Relaxed structures: VMo2NbSe8

One point defect at a time was put into VMo2NbSe8: Se vacancy (site 1 of 4); Mo vacancy; H interstitial. The perfect cell has 36 atoms. Its lattice was held, and the atoms relaxed.

VMo2NbSe8 (P-6m2), spin-polarized, relaxed in rVV10:
{"group": "P-6m2", "cell": {"a": 3.408, "c": 25.72}, "sites": [["Mo", "2g", 0, 0, 0.2485], ["Nb", "1b", 0, 0, 0.5], ["Se", "2h", "1/3", "2/3", 0.1837], ["Se", "2h", "1/3", "2/3", 0.3133], ["Se", "2i", "2/3", "1/3", 0.0621], ["Se", "2i", "2/3", "1/3", 0.4328], ["V", "1a", 0, 0, 0]]}

VMo2NbSe8 (P-6m2), spin-polarized, relaxed in r2SCAN+rVV10:
{"group": "P-6m2", "cell": {"a": 3.361, "c": 25.868}, "sites": [["Mo", "2g", 0, 0, 0.2494], ["Nb", "1b", 0, 0, 0.5], ["Se", "2h", "1/3", "2/3", 0.1861], ["Se", "2h", "1/3", "2/3", 0.3127], ["Se", "2i", "2/3", "1/3", 0.0609], ["Se", "2i", "2/3", "1/3", 0.4343], ["V", "1a", 0, 0, 0]]}

A neutral Se vacancy (site 1 of 4) in VMo2NbSe8 (P-6m2), 36-atom cell, spin-polarized, relaxed in rVV10:
{"group": "P31m", "cell": {"a": 5.903, "c": 25.72}, "sites": [["Mo", "3c", 0, 0.6514, 0.7515], ["Mo", "3c", 0, 0.6667, 0.2488], ["Nb", "3c", 0, 0.6659, 0.5013], ["Se", "1a", 0, 0, 0.1839], ["Se", "1a", 0, 0, 0.3136], ["Se", "1a", 0, 0, 0.6931], ["Se", "2b", "1/3", "2/3", 0.1839], ["Se", "2b", "1/3", "2/3", 0.3136], ["Se", "2b", "1/3", "2/3", 0.6851], ["Se", "2b", "1/3", "2/3", 0.8174], ["Se", "3c", 0, 0.3323, 0.9356], ["Se", "3c", 0, 0.3325, 0.5685], ["Se", "3c", 0, 0.3331, 0.4341], ["Se", "3c", 0, 0.3332, 0.06], ["V", "3c", 0, 0.6662, 0.9979]]}

A neutral Se vacancy (site 1 of 4) in VMo2NbSe8 (P-6m2), 36-atom cell, spin-polarized, relaxed in r2SCAN+rVV10:
{"group": "P31m", "cell": {"a": 5.821, "c": 25.868}, "sites": [["Mo", "3c", 0, 0.6554, 0.7512], ["Mo", "3c", 0, 0.6667, 0.2492], ["Nb", "3c", 0, 0.6662, 0.5014], ["Se", "1a", 0, 0, 0.1858], ["Se", "1a", 0, 0, 0.3125], ["Se", "1a", 0, 0, 0.693], ["Se", "2b", "1/3", "2/3", 0.1858], ["Se", "2b", "1/3", "2/3", 0.3125], ["Se", "2b", "1/3", "2/3", 0.6867], ["Se", "2b", "1/3", "2/3", 0.8153], ["Se", "3c", 0, 0.3326, 0.9366], ["Se", "3c", 0, 0.3328, 0.5671], ["Se", "3c", 0, 0.3332, 0.4356], ["Se", "3c", 0, 0.3333, 0.0584], ["V", "3c", 0, 0.6665, 0.9976]]}

A neutral Mo vacancy in VMo2NbSe8 (P-6m2), 36-atom cell, spin-polarized, relaxed in rVV10:
{"group": "P31m", "cell": {"a": 5.903, "c": 25.72}, "sites": [["Mo", "1a", 0, 0, 0.2486], ["Mo", "2b", "1/3", "2/3", 0.2486], ["Mo", "2b", "1/3", "2/3", 0.751], ["Nb", "1a", 0, 0, 0.5054], ["Nb", "2b", "1/3", "2/3", 0.5046], ["Se", "3c", 0, 0.3333, 0.1837], ["Se", "3c", 0, 0.3334, 0.3135], ["Se", "3c", 0, 0.3343, 0.6879], ["Se", "3c", 0, 0.3373, 0.8149], ["Se", "3c", 0, 0.6655, 0.5719], ["Se", "3c", 0, 0.6659, 0.9333], ["Se", "3c", 0, 0.6666, 0.0576], ["Se", "3c", 0, 0.6671, 0.4373], ["V", "1a", 0, 0, 0.9952], ["V", "2b", "1/3", "2/3", 0.9953]]}

A neutral H interstitial in VMo2NbSe8 (P-6m2), 36-atom cell, spin-polarized, relaxed in rVV10:
{"group": "P-62m", "cell": {"a": 5.903, "c": 25.72}, "sites": [["H", "1a", 0, 0, 0], ["Mo", "6i", 0, 0.6669, 0.2487], ["Nb", "3g", 0, 0.6667, 0.5], ["Se", "2e", 0, 0, 0.1837], ["Se", "2e", 0, 0, 0.3134], ["Se", "4h", "1/3", "2/3", 0.184], ["Se", "4h", "1/3", "2/3", 0.3134], ["Se", "6i", 0, 0.3333, 0.4328], ["Se", "6i", 0, 0.3461, 0.0626], ["V", "3f", 0, 0.6813, 0]]}

A neutral H interstitial in VMo2NbSe8 (P-6m2), 36-atom cell, spin-polarized, relaxed in r2SCAN+rVV10:
{"group": "P-62m", "cell": {"a": 5.821, "c": 25.868}, "sites": [["H", "1a", 0, 0, 0], ["Mo", "6i", 0, 0.6668, 0.25], ["Nb", "3g", 0, "2/3", 0.5], ["Se", "2e", 0, 0, 0.1865], ["Se", "2e", 0, 0, 0.3132], ["Se", "4h", "1/3", "2/3", 0.1867], ["Se", "4h", "1/3", "2/3", 0.3132], ["Se", "6i", 0, "1/3", 0.4343], ["Se", "6i", 0, 0.3455, 0.0614], ["V", "3f", 0, 0.6799, 0]]}
